Relaxed structures: CdHgZn2S4

One point defect at a time was put into CdHgZn2S4: Hg-on-Zn antisite; Cd vacancy; Hg vacancy. The perfect cell has 32 atoms. Its lattice was held, and the atoms relaxed.

A neutral Hg-on-Zn antisite in CdHgZn2S4 (P-42m), 32-atom cell, relaxed in r2SCAN (VASP):
{"group": "I222", "cell": {"a": 11.196, "b": 11.196, "c": 11.471}, "sites": [["Cd", "8k", 0.0014, 0.2529, 0.7483], ["Hg", "2a", 0, 0, 0], ["Hg", "8k", 0.246, 0.4974, 0.2477], ["S", "8k", 0.1223, 0.124, 0.6117], ["S", "8k", 0.1236, 0.3736, 0.8908], ["S", "8k", 0.1242, 0.3745, 0.3907], ["S", "8k", 0.1349, 0.1358, 0.1201], ["Zn", "2b", 0, 0.5, 0.5], ["Zn", "2c", 0, 0, 0.5], ["Zn", "2d", 0, 0.5, 0], ["Zn", "8k", 0.2465, 0.2464, 0.5002]]}

A neutral Hg-on-Zn antisite in CdHgZn2S4 (P-42m), 32-atom cell, relaxed in PBEsol (VASP):
{"group": "I222", "cell": {"a": 11.132, "b": 11.132, "c": 11.365}, "sites": [["Cd", "8k", 0.0012, 0.2529, 0.7484], ["Hg", "2a", 0, 0, 0], ["Hg", "8k", 0.2461, 0.4979, 0.2478], ["S", "8k", 0.1223, 0.124, 0.6122], ["S", "8k", 0.1235, 0.3736, 0.8905], ["S", "8k", 0.1243, 0.3746, 0.3903], ["S", "8k", 0.1346, 0.1355, 0.1201], ["Zn", "2b", 0, 0.5, 0.5], ["Zn", "2c", 0, 0, 0.5], ["Zn", "2d", 0, 0.5, 0], ["Zn", "8k", 0.2464, 0.2464, 0.5001]]}

A neutral Cd vacancy in CdHgZn2S4 (P-42m), 32-atom cell, spin-polarized, relaxed in r2SCAN (VASP):
{"group": "I-42m", "cell": {"a": 11.196, "c": 11.471}, "sites": [["Cd", "2b", 0, 0, 0.5], ["Cd", "4c", 0, 0.5, 0], ["Hg", "8i", 0.2325, 0.2325, 0.0038], ["S", "8i", 0.1117, 0.1117, 0.142], ["S", "8i", 0.1295, 0.1295, 0.6318], ["S", "16j", 0.1237, 0.3733, 0.8606], ["Zn", "16j", 0.0008, 0.2464, 0.2527]]}

A neutral Cd vacancy in CdHgZn2S4 (P-42m), 32-atom cell, spin-polarized, relaxed in PBEsol (VASP):
{"group": "I-42m", "cell": {"a": 11.132, "c": 11.365}, "sites": [["Cd", "2b", 0, 0, 0.5], ["Cd", "4c", 0, 0.5, 0], ["Hg", "8i", 0.2347, 0.2347, 0.005], ["S", "8i", 0.1107, 0.1107, 0.1388], ["S", "8i", 0.1288, 0.1288, 0.6326], ["S", "16j", 0.124, 0.3732, 0.861], ["Zn", "16j", 0.002, 0.246, 0.2514]]}

A neutral Hg vacancy in CdHgZn2S4 (P-42m), 32-atom cell, spin-polarized, relaxed in r2SCAN (VASP):
{"group": "I-42m", "cell": {"a": 11.196, "c": 11.471}, "sites": [["Cd", "8i", 0.2367, 0.2367, 0.0018], ["Hg", "2b", 0, 0, 0.5], ["Hg", "4c", 0, 0.5, 0], ["S", "8i", 0.1138, 0.1138, 0.1416], ["S", "8i", 0.131, 0.131, 0.6321], ["S", "16j", 0.1246, 0.372, 0.8601], ["Zn", "16j", 0.0013, 0.2461, 0.2526]]}

A neutral Hg vacancy in CdHgZn2S4 (P-42m), 32-atom cell, spin-polarized, relaxed in PBEsol (VASP) (doubtful):
{"group": "I-42m", "cell": {"a": 11.132, "c": 11.365}, "sites": [["Cd", "8i", 0.2381, 0.2381, 0.0032], ["Hg", "2b", 0, 0, 0.5], ["Hg", "4c", 0, 0.5, 0], ["S", "8i", 0.1129, 0.1129, 0.1374], ["S", "8i", 0.1299, 0.1299, 0.6333], ["S", "16j", 0.1248, 0.372, 0.8606], ["Zn", "16j", 0.0031, 0.2453, 0.2506]]}
